Relaxed structures: TiTaNb2N4

One point defect at a time was put into TiTaNb2N4: N vacancy (next to 3 Nb and 3 Ta); Ta vacancy. The perfect cell has 32 atoms. Its lattice was held, and the atoms relaxed.

TiTaNb2N4 (P3m1), relaxed in r2SCAN (VASP):
{"group": "P3m1", "cell": {"a": 2.939, "c": 11.324}, "sites": [["N", "1c", "2/3", "1/3", 0.0033], ["N", "1c", "2/3", "1/3", 0.2461], ["N", "1c", "2/3", "1/3", 0.4981], ["N", "1c", "2/3", "1/3", 0.7524], ["Nb", "1a", 0, 0, 0.3703], ["Nb", "1a", 0, 0, 0.6247], ["Ta", "1a", 0, 0, 0.8797], ["Ti", "1a", 0, 0, 0.1255]]}

TiTaNb2N4 (P3m1), relaxed in PBEsol (Quantum ESPRESSO):
{"group": "P3m1", "cell": {"a": 2.919, "c": 11.25}, "sites": [["N", "1c", "2/3", "1/3", 0.0031], ["N", "1c", "2/3", "1/3", 0.246], ["N", "1c", "2/3", "1/3", 0.4981], ["N", "1c", "2/3", "1/3", 0.7526], ["Nb", "1a", 0, 0, 0.3702], ["Nb", "1a", 0, 0, 0.6247], ["Ta", "1a", 0, 0, 0.8798], ["Ti", "1a", 0, 0, 0.1254]]}

A neutral N vacancy (next to 3 Nb and 3 Ta) in TiTaNb2N4 (P3m1), 32-atom cell, relaxed in r2SCAN (VASP):
{"group": "P3m1", "cell": {"a": 5.878, "c": 11.324}, "sites": [["N", "1b", "1/3", "2/3", 0.5008], ["N", "1b", "1/3", "2/3", 0.7535], ["N", "1b", "1/3", "2/3", 0.9967], ["N", "3d", 0.3335, 0.1668, 0.7533], ["N", "3d", 0.334, 0.167, 0.997], ["N", "3d", 0.3341, 0.1671, 0.5015], ["N", "3d", 0.335, 0.1675, 0.2483], ["Nb", "1a", 0, 0, 0.3749], ["Nb", "1a", 0, 0, 0.6305], ["Nb", "3d", 0.0006, 0.5003, 0.6298], ["Nb", "3d", 0.5011, 0.0023, 0.3767], ["Ta", "1a", 0, 0, 0.1213], ["Ta", "3d", 0.5008, 0.0017, 0.1188], ["Ti", "1a", 0, 0, 0.8739], ["Ti", "3d", 0.0014, 0.5007, 0.8747]]}

A neutral N vacancy (next to 3 Nb and 3 Ta) in TiTaNb2N4 (P3m1), 32-atom cell, relaxed in PBEsol (Quantum ESPRESSO):
{"group": "P3m1", "cell": {"a": 5.838, "c": 11.25}, "sites": [["N", "1b", "1/3", "2/3", 0.5009], ["N", "1b", "1/3", "2/3", 0.7538], ["N", "1b", "1/3", "2/3", 0.9968], ["N", "3d", 0.3336, 0.1668, 0.7536], ["N", "3d", 0.3343, 0.1671, 0.5018], ["N", "3d", 0.3344, 0.1672, 0.9968], ["N", "3d", 0.3347, 0.1673, 0.2479], ["Nb", "1a", 0, 0, 0.3749], ["Nb", "1a", 0, 0, 0.6306], ["Nb", "3d", 0.0006, 0.5003, 0.6299], ["Nb", "3d", 0.5009, 0.0017, 0.3765], ["Ta", "1a", 0, 0, 0.121], ["Ta", "3d", 0.5006, 0.0012, 0.1188], ["Ti", "1a", 0, 0, 0.8739], ["Ti", "3d", 0.0011, 0.5005, 0.8748]]}

A neutral Ta vacancy in TiTaNb2N4 (P3m1), 32-atom cell, relaxed in r2SCAN (VASP):
{"group": "P3m1", "cell": {"a": 5.878, "c": 11.324}, "sites": [["N", "1b", "1/3", "2/3", 0.0018], ["N", "1b", "1/3", "2/3", 0.2419], ["N", "1b", "1/3", "2/3", 0.5023], ["N", "1b", "1/3", "2/3", 0.7535], ["N", "3d", 0.3311, 0.1656, 0.4995], ["N", "3d", 0.3319, 0.1659, 0.7555], ["N", "3d", 0.3516, 0.1758, 0.2487], ["N", "3d", 0.3551, 0.1776, 0.995], ["Nb", "1a", 0, 0, 0.3634], ["Nb", "1a", 0, 0, 0.6304], ["Nb", "3d", 0.0002, 0.5001, 0.6294], ["Nb", "3d", 0.5014, 0.0028, 0.3742], ["Ta", "3d", 0.5083, 0.0166, 0.1199], ["Ti", "1a", 0, 0, 0.8935], ["Ti", "3d", 0.002, 0.501, 0.8753]]}

A neutral Ta vacancy in TiTaNb2N4 (P3m1), 32-atom cell, relaxed in PBEsol (Quantum ESPRESSO):
{"group": "P3m1", "cell": {"a": 5.838, "c": 11.25}, "sites": [["N", "1c", "2/3", "1/3", 0.001], ["N", "1c", "2/3", "1/3", 0.2429], ["N", "1c", "2/3", "1/3", 0.5025], ["N", "1c", "2/3", "1/3", 0.753], ["N", "3d", 0.1552, 0.3104, 0.9945], ["N", "3d", 0.1575, 0.3151, 0.2491], ["N", "3d", 0.1676, 0.3352, 0.7555], ["N", "3d", 0.168, 0.336, 0.4998], ["Nb", "1b", "1/3", "2/3", 0.3637], ["Nb", "1b", "1/3", "2/3", 0.6304], ["Nb", "3d", 0.3308, 0.1654, 0.3742], ["Nb", "3d", 0.3336, 0.1668, 0.6295], ["Ta", "3d", 0.3189, 0.1595, 0.1198], ["Ti", "1b", "1/3", "2/3", 0.8929], ["Ti", "3d", 0.3327, 0.1663, 0.8754]]}
